Crystal record: SnSi2Ge3 (Pm)

The starting structure is that of SiGe (F-43m), with 1/3 of the Si replaced by Sn in one ordered arrangement.

Method
VASP relaxed the cell in r2SCAN, with PBE PAW potentials (Si, Ge_d, Sn_d), a 500 eV cutoff, Gaussian smearing of 0.02 eV. A copy was also relaxed with the machine-learned potential PET-OMat-S.

Computing times, on virtual CPUs of a shared Intel Xeon server
Method | k-points | One run
r2SCAN (VASP) | 4×6×3 | not given
r2SCAN (GPAW) | 4×6×3 | 9.9 min on 8 CPUs
r2SCAN-L (VASP) | 4×6×3 | not given
rSCAN (VASP) | 4×6×3 | not given
HSE06 (VASP) | 2×3×2 | not given
PET-OMat-S | n/a | under 1 s on 1 CPU
One run is the wall time to compute the 12-atom cell from scratch, at fixed geometry with those k-points, plus any analysis of its bands, orbitals and charges, which differs between methods. Semilocal runs correct the energies, forces and stresses of HSE06 (VASP) for a coarse k-mesh, and a single run's time leaves them out.

Structure
data_SnSi2Ge3
_symmetry_space_group_name_H-M 'Pm'
_symmetry_Int_Tables_number 6
_cell_length_a 7.028
_cell_length_b 4.052
_cell_length_c 9.916
_cell_angle_alpha 90
_cell_angle_beta 90.01
_cell_angle_gamma 90
loop_
_atom_site_label
_atom_site_fract_x
_atom_site_fract_y
_atom_site_fract_z
Si1 0.6604 0 0.6757
Si2 0.4947 0.5 0.9994
Si3 0.3374 0 0.3322
Si4 0.1736 0.5 0.6589
Ge1 0.0187 0 0.2554
Ge2 0.8314 0.5 0.6059
Ge3 0.6457 0 0.9183
Ge4 0.482 0.5 0.2436
Ge5 0.3372 0 0.5774
Ge6 0.1876 0.5 0.8993
Sn1 0.0027 0 0.9928
Sn2 0.8286 0.5 0.3413

Si has 4 Ge at 2.37 to 2.47 Å; Sn has 4 Ge at 2.57 to 2.62 Å.

Properties
Method | Formation energy (eV/atom) | Bulk modulus (GPa)
r2SCAN | 0.063 | n/a
PET-OMat-S | 0.065 | 60

Stability
At 0 K, PET-OMat-S finds no imaginary vibration in a supercell of 24 atoms. In r2SCAN it is unstable against its elements.